Relaxed structures: Ba2FeGe2O7

One point defect at a time was put into Ba2FeGe2O7: O vacancy (next to 1 Ge); Fe vacancy; Ba vacancy. The perfect cell has 48 atoms. Its lattice was held, and the atoms relaxed.

A neutral O vacancy (next to 1 Ge) in Ba2FeGe2O7 (P-421m), 48-atom cell, spin-polarized, relaxed in r2SCAN:
47
Lattice="0 -8.513 5.4816 8.513 0 5.4816 -8.513 0 5.4816" pbc="T T T"
Ba 1.401 -2.716 2.758
O -1.112 -3.145 3.909
O 3.543 -2.676 4.512
O 1.597 -0.643 4.543
O -4.213 -0.044 4.613
O 4.279 -0.022 4.609
Ge -5.439 -1.181 5.294
Ge 3.09 -1.178 5.31
Fe 0.03 -8.451 5.517
Ge 1.206 -5.462 5.45
Fe -4.277 -4.261 5.529
Fe 4.194 -4.286 5.517
Ge -1.148 -3.109 5.646
O 0.018 -4.274 6.318
O -2.661 -3.572 6.426
O 5.839 -3.581 6.418
O -0.684 -1.596 6.426
O 7.837 -1.582 6.418
O 0.682 -6.892 6.478
O 2.636 -4.938 6.478
O -3.119 -7.391 7.038
O -5.412 -1.13 7.022
O 3.135 -1.137 7.038
Ba 2.803 -7.06 8.156
Ba -1.361 -5.694 8.226
Ba 6.973 -5.658 8.24
Ba 1.438 -2.896 8.226
Ba -2.826 -1.43 8.161
Ba 5.697 -1.441 8.173
O -1.123 -3.134 9.396
O 1.158 -5.414 9.485
O -1.566 -7.805 10.012
O 6.932 -7.8 9.994
O -3.611 -5.861 9.976
O 4.9 -5.854 10.024
O 3.548 -2.691 10.012
O 1.605 -0.646 9.976
Ge -3.076 -7.33 10.775
Ge 5.434 -7.346 10.791
Fe 0.004 -8.493 11.011
Ge -1.177 -3.08 11.119
Ge 1.172 -5.428 11.207
O -0.012 -4.244 11.873
O 0.667 -6.905 12.028
O 2.649 -4.924 12.028
O -3.126 -7.358 12.504
Ba 2.896 -7.153 13.661

A neutral O vacancy (next to 1 Ge) in Ba2FeGe2O7 (P-421m), 48-atom cell, spin-polarized, relaxed in PBEsol:
47
Lattice="0 -8.4402 5.4694 8.4402 0 5.4694 -8.4402 0 5.4694" pbc="T T T"
Ba 1.388 -2.689 2.75
O -1.097 -3.123 3.882
O 3.494 -2.689 4.487
O 1.56 -0.632 4.513
O -4.167 -0.053 4.573
O 4.255 -0.035 4.57
Ge -5.401 -1.181 5.284
Ge 3.055 -1.178 5.301
Ge 1.206 -5.426 5.437
Fe 0.035 -8.369 5.503
Fe 4.149 -4.255 5.503
Fe -4.244 -4.228 5.518
Ge -1.145 -3.075 5.628
O 0.019 -4.239 6.329
O -2.665 -3.54 6.428
O 5.756 -3.548 6.414
O -0.68 -1.555 6.428
O 7.768 -1.536 6.414
O 0.68 -6.857 6.494
O 2.637 -4.9 6.494
O -3.096 -7.328 7.039
O -5.362 -1.12 7.021
O 3.108 -1.124 7.039
Ba 2.781 -7.001 8.143
Ba -2.802 -1.419 8.132
Ba 5.649 -1.429 8.144
Ba -1.346 -5.647 8.211
Ba 6.909 -5.608 8.22
Ba 1.427 -2.874 8.211
O -1.113 -3.107 9.353
O 1.146 -5.366 9.451
O -3.585 -5.787 9.935
O 1.567 -0.635 9.935
O -1.519 -7.729 9.972
O 6.909 -7.714 9.956
O 4.852 -5.78 9.982
O 3.509 -2.701 9.972
Ge -3.039 -7.259 10.753
Ge 5.398 -7.275 10.771
Fe 0.008 -8.416 10.988
Ge -1.178 -3.042 11.086
Ge 1.17 -5.39 11.182
O -0.015 -4.205 11.874
O 0.663 -6.873 12.024
O 2.652 -4.883 12.024
O -3.1 -7.298 12.491
Ba 2.871 -7.091 13.637

A neutral Fe vacancy in Ba2FeGe2O7 (P-421m), 48-atom cell, spin-polarized, relaxed in r2SCAN:
{"group": "I-4", "cell": {"a": 12.039, "c": 10.963}, "sites": [["Ba", "8g", 0.0805, 0.7521, 0.2319], ["Ba", "8g", 0.0883, 0.7566, 0.7586], ["Fe", "2b", 0, 0, 0.5], ["Fe", "4f", 0, 0.5, 0.5081], ["Ge", "8g", 0.1026, 0.2499, 0.5165], ["Ge", "8g", 0.1209, 0.2591, 0.0188], ["O", "8g", 0.0274, 0.1399, 0.5829], ["O", "8g", 0.0582, 0.3811, 0.0842], ["O", "8g", 0.0589, 0.3731, 0.5936], ["O", "8g", 0.0723, 0.1503, 0.1041], ["O", "8g", 0.1072, 0.2597, 0.3606], ["O", "8g", 0.1197, 0.2592, 0.8613], ["O", "8g", 0.2263, 0.7618, 0.4229]]}

A neutral Fe vacancy in Ba2FeGe2O7 (P-421m), 48-atom cell, spin-polarized, relaxed in PBEsol:
{"group": "I-4", "cell": {"a": 11.936, "c": 10.939}, "sites": [["Ba", "8g", 0.0799, 0.7509, 0.2309], ["Ba", "8g", 0.0892, 0.7553, 0.7584], ["Fe", "2b", 0, 0, 0.5], ["Fe", "4f", 0, 0.5, 0.5095], ["Ge", "8g", 0.1014, 0.2489, 0.517], ["Ge", "8g", 0.12, 0.2574, 0.0187], ["O", "8g", 0.0255, 0.1371, 0.5857], ["O", "8g", 0.0553, 0.3801, 0.0848], ["O", "8g", 0.0569, 0.3722, 0.5967], ["O", "8g", 0.0725, 0.1475, 0.1063], ["O", "8g", 0.1066, 0.2583, 0.3601], ["O", "8g", 0.1198, 0.2565, 0.8601], ["O", "8g", 0.2244, 0.762, 0.4205]]}

A neutral Ba vacancy in Ba2FeGe2O7 (P-421m), 48-atom cell, spin-polarized, relaxed in r2SCAN:
47
Lattice="0 -8.513 5.4816 8.513 0 5.4816 -8.513 0 5.4816" pbc="T T T"
O -1.181 -3.076 3.936
O 3.624 -2.703 4.415
O 1.583 -0.698 4.548
O 4.267 -0.011 4.655
Ge 3.1 -1.236 5.293
Ge -5.44 -1.14 5.338
Fe -4.251 -4.242 5.48
Fe 4.266 -4.216 5.481
Fe -0.014 -0.005 5.48
Fe 8.472 -0.009 5.481
Ge 1.18 -5.436 5.595
Ge -1.158 -3.099 5.652
O 0.709 -6.962 6.378
O 2.706 -4.965 6.378
O 0.013 -4.269 6.38
O -2.668 -3.6 6.445
O -0.657 -1.589 6.445
O 5.783 -3.505 6.474
O 7.761 -1.526 6.474
O -2.761 -7.431 6.972
O 3.175 -1.495 6.972
O -5.38 -1.141 7.067
Ba 2.854 -7.11 8.174
Ba -7.087 -2.9 8.229
Ba -2.85 -1.406 8.158
Ba 5.554 -1.297 8.208
Ba -1.423 -5.667 8.305
Ba 1.41 -2.834 8.305
O 1.163 -5.42 9.397
O -7.5 -5.27 9.396
O -1.201 -3.056 9.439
O 6.96 -7.881 9.896
O -1.645 -7.94 10.025
O 4.954 -5.839 10.03
O 3.683 -2.612 10.025
O -4.391 -8.379 10.145
O -3.341 -5.711 10.172
O 1.455 -0.915 10.172
Ge 5.492 -7.356 10.774
Ge -3.116 -7.329 10.82
Ge 1.173 -5.429 11.134
Ge -1.22 -3.036 11.161
O 0.512 -6.896 11.829
O 2.639 -4.769 11.829
O -0.032 -4.225 11.795
O -3.116 -7.389 12.549
Ba -1.357 -5.682 13.711

A neutral Ba vacancy in Ba2FeGe2O7 (P-421m), 48-atom cell, spin-polarized, relaxed in PBEsol:
47
Lattice="0 -8.4402 5.4694 8.4402 0 5.4694 -8.4402 0 5.4694" pbc="T T T"
O -1.178 -3.042 3.917
O 3.593 -2.696 4.383
O 1.539 -0.696 4.511
Ge 3.06 -1.23 5.279
Ge -5.398 -1.138 5.323
Fe -4.212 -4.201 5.464
Fe 4.233 -4.177 5.472
Fe -0.019 -0.008 5.464
Fe 8.397 -0.013 5.472
Ge 1.175 -5.395 5.58
Ge -1.158 -3.062 5.64
O 0.708 -6.923 6.385
O 2.703 -4.928 6.385
O 0.011 -4.231 6.394
O -2.669 -3.564 6.458
O 5.718 -3.474 6.489
O -0.656 -1.551 6.458
O 7.694 -1.498 6.489
O -2.739 -7.362 6.966
O 3.142 -1.481 6.966
O -5.33 -1.134 7.059
Ba 2.829 -7.049 8.143
Ba -2.825 -1.395 8.149
Ba -7.028 -2.871 8.213
Ba 5.504 -1.284 8.183
Ba -1.404 -5.622 8.288
Ba 1.401 -2.816 8.288
O 1.162 -5.382 9.374
O -7.445 -5.215 9.364
O -1.185 -3.036 9.409
O 6.916 -7.814 9.853
O -1.611 -7.875 9.97
O 4.916 -5.759 9.98
O 3.655 -2.609 9.97
O 4.218 -8.438 10.082
O -4.361 -8.3 10.086
O -3.295 -5.639 10.126
O 1.419 -0.925 10.126
Ge 5.45 -7.281 10.748
Ge -3.082 -7.262 10.792
Ge 1.178 -5.398 11.118
Ge -1.212 -3.008 11.139
O 0.507 -6.864 11.836
O 2.644 -4.727 11.836
O -0.026 -4.194 11.804
O -3.086 -7.33 12.528
Ba -1.349 -5.632 13.683
